Relaxed structures: CoNiCu

Films of CoNiCu were cut with (010) or (110) faces. Each has the bulk's composition, and bare surfaces. Indices refer to the conventional cell of the ordered crystal (Imm2). The in-plane lattice was held at the bulk's, and all atoms relaxed.

CoNiCu (Imm2), spin-polarized, relaxed in optB88-vdW (SIESTA):
{"group": "Imm2", "cell": {"a": 2.494, "b": 3.566, "c": 7.529}, "sites": [["Co", "2a", 0, 0, 0.6634], ["Cu", "2a", 0, 0, 0.3333], ["Ni", "2a", 0, 0, 0.0034]]}

The (010) surface of CoNiCu (Imm2), 8.8 Å film, spin-polarized, relaxed in optB88-vdW (SIESTA):
15
Lattice="7.5293 0 0 0 2.4939 0 0 0 20.0403" pbc="T T F"
Cu 1.248 1.247 6.401
Co 6.231 1.247 6.52
Ni 3.805 1.247 6.56
Co 2.513 0 8.189
Ni 7.523 0 8.2
Cu 5.026 0 8.311
Cu 1.261 1.247 10.02
Ni 3.695 1.247 10.02
Co 6.349 1.247 10.02
Cu 5.026 0 11.729
Ni 7.523 0 11.841
Co 2.513 0 11.852
Ni 3.805 1.247 13.481
Co 6.231 1.247 13.52
Cu 1.248 1.247 13.64

The (110) surface of CoNiCu (Imm2), 10.1 Å film, spin-polarized, relaxed in PBEsol (VASP):
15
Lattice="4.2831 0 0 -2.1308 3.7155 0 0 0 21.0633" pbc="T T F"
Cu 1.434 0.02 6.426
Ni 1.438 2.498 6.542
Co -0.707 1.234 6.584
Co 2.894 0.043 8.492
Ni 0.742 1.294 8.521
Cu -1.385 2.543 8.525
Ni 0.015 0.072 10.532
Cu 2.187 1.295 10.532
Co 0.065 2.524 10.532
Cu 1.458 0.057 12.538
Ni 1.469 2.549 12.542
Co -0.659 1.305 12.572
Co 2.93 0.12 14.479
Ni 0.77 1.346 14.521
Cu -1.365 2.582 14.637

The (110) surface of CoNiCu (Imm2), 10.1 Å film, spin-polarized, relaxed in optB88-vdW (SIESTA):
15
Lattice="4.3483 -0.0042 0 -2.1668 3.7699 0 0 0 21.0633" pbc="T T F"
Cu 1.465 0.022 6.364
Co -0.706 1.253 6.535
Ni 1.462 2.539 6.495
Co 2.94 0.04 8.465
Ni 0.742 1.315 8.499
Cu -1.41 2.586 8.5
Ni 0.007 0.077 10.532
Cu 2.215 1.313 10.532
Co 0.064 2.559 10.532
Cu 1.475 0.054 12.564
Co -0.668 1.322 12.599
Ni 1.48 2.59 12.565
Co 2.981 0.107 14.528
Ni 0.777 1.356 14.568
Cu -1.387 2.61 14.7
